Relaxed structures: SrBi2SnO6

One point defect at a time was put into SrBi2SnO6: Bi vacancy (site 1 of 2); O interstitial. The perfect cell has 30 atoms. Its lattice was held, and the atoms relaxed.

SrBi2SnO6 (R3), relaxed in r2SCAN (VASP):
{"group": "R3", "cell": {"a": 6.002, "c": 15.051}, "sites": [["Bi", "3a", 0, 0, 0.278], ["Bi", "3a", 0, 0, 0.7797], ["O", "9b", 0.0024, 0.7437, 0.3878], ["O", "9b", 0.0668, 0.3362, 0.5475], ["Sn", "3a", 0, 0, 0.4865], ["Sr", "3a", 0, 0, 0.0016]]}

A neutral Bi vacancy (site 1 of 2) in SrBi2SnO6 (R3), 30-atom cell, spin-polarized, relaxed in r2SCAN (VASP):
29
Lattice="-6.0021 0 0 3.001 -5.198 0 0 0 15.0514" pbc="T T T"
O -2.437 -3.207 0.827
O -4.56 -1.484 0.827
O -2.006 -0.507 0.827
Bi 0 -3.465 1.656
Sn -3.001 -1.733 2.312
O -0.522 -5.128 3.182
O 1.701 -3.086 3.182
O -1.179 -2.182 3.182
Bi 0 0 4.079
Sr 0 -3.465 5.073
O -2.33 -3.807 5.741
O -5.133 -1.277 5.741
O -1.54 -0.114 5.741
Bi -3.001 -1.733 6.868
Sn 0 0 7.28
O -3.507 -3.416 8.179
O -1.29 -1.33 8.179
O -4.205 -0.453 8.179
Bi 0 -3.465 9.385
Sr -3.001 -1.733 10.497
O 0.88 -4.724 10.894
O -1.53 -3.598 10.894
O 0.65 -2.074 10.894
Sn 0 -3.465 12.312
O -0.631 -5.164 13.413
O 1.787 -3.163 13.413
O -1.155 -2.069 13.413
Sr 0 0 14.338
Bi -3.001 -1.733 14.372

A neutral Bi vacancy (site 1 of 2) in SrBi2SnO6 (R3), 30-atom cell, spin-polarized, relaxed in PBEsol (VASP):
29
Lattice="-5.9656 0 0 2.9828 -5.1664 0 0 0 15.0685" pbc="T T T"
O -2.387 -3.187 0.835
O -4.549 -1.505 0.835
O -2.012 -0.474 0.835
Bi 0 -3.444 1.635
Sn -2.983 -1.722 2.323
O -0.558 -5.094 3.192
O 1.707 -3.102 3.192
O -1.15 -2.136 3.192
Bi 0 0 4.079
Sr 0 -3.444 5.064
O -2.311 -3.77 5.756
O -5.093 -1.28 5.756
O -1.545 -0.116 5.756
Bi -2.983 -1.722 6.85
Sn 0 0 7.294
O -3.529 -3.393 8.2
O -1.262 -1.359 8.2
O -4.157 -0.414 8.2
Bi 0 -3.444 9.369
Sr -2.983 -1.722 10.417
O 0.861 -4.718 10.902
O -1.534 -3.553 10.902
O 0.673 -2.062 10.902
Sn 0 -3.444 12.315
O -0.662 -5.117 13.448
O 1.78 -3.181 13.448
O -1.118 -2.034 13.448
Bi -2.983 -1.722 14.38
Sr 0 0 14.398

A neutral O interstitial in SrBi2SnO6 (R3), 30-atom cell, relaxed in r2SCAN (VASP):
31
Lattice="-6.0021 0 0 3.001 -5.198 0 0 0 15.0514" pbc="T T T"
O -1.759 -3.218 0.211
O -4.419 -1.813 0.846
O -2.158 -0.479 0.934
O -2.384 -3.553 1.525
Bi 0.144 -3.515 1.881
Sn -2.954 -1.694 2.448
O -1.1 -1.988 3.342
O -0.476 -5.163 3.395
O -4.233 -3.014 3.403
Bi -2.987 -5.187 4.225
Sr 0.016 -3.416 5.193
O 1.497 -5.176 5.869
O -2.228 -3.774 5.918
O -5.192 -1.26 5.886
Bi -2.973 -1.693 6.74
Sn -2.983 -5.136 7.368
O -3.612 -3.386 8.269
O -1.204 -1.337 8.271
O -4.178 -0.279 8.297
Bi 0 -3.431 9.151
Sr -2.992 -1.686 10.087
O 0.806 -4.724 10.791
O -1.537 -3.459 10.799
O 0.754 -2.06 10.82
Bi -2.972 -5.189 11.632
Sn 0.003 -3.446 12.29
O -1.183 -4.953 13.09
O -0.665 -1.7 13.152
O 1.812 -3.725 13.253
Bi -3.05 -1.712 14.145
Sr 0.006 -0.126 14.989

A neutral O interstitial in SrBi2SnO6 (R3), 30-atom cell, relaxed in PBEsol (VASP):
31
Lattice="-5.9656 0 0 2.9828 -5.1664 0 0 0 15.0685" pbc="T T T"
O -1.728 -3.212 0.229
O -4.413 -1.811 0.863
O -2.146 -0.461 0.935
O -2.37 -3.544 1.527
Bi 0.151 -3.491 1.867
Sn -2.936 -1.683 2.453
O -1.069 -1.963 3.335
O -0.508 -5.141 3.421
O -4.187 -3.037 3.415
Bi -2.95 -5.14 4.203
Sr 0.022 -3.39 5.179
O 1.476 -5.153 5.874
O -2.213 -3.733 5.913
O -5.141 -1.257 5.891
Bi -2.956 -1.668 6.735
Sn -2.966 -5.101 7.366
O -3.623 -3.362 8.28
O -1.179 -1.349 8.292
O -4.135 -0.251 8.303
Bi 0 -3.399 9.148
Sr -2.979 -1.672 10.078
O 0.811 -4.705 10.81
O -1.553 -3.444 10.821
O 0.748 -2.035 10.842
Bi -2.967 -5.145 11.651
Sn -0.003 -3.426 12.305
O -1.164 -4.944 13.125
O -0.701 -1.695 13.187
O 1.812 -3.693 13.276
Bi -3.024 -1.705 14.151
Sr 0.01 -0.128 15.002
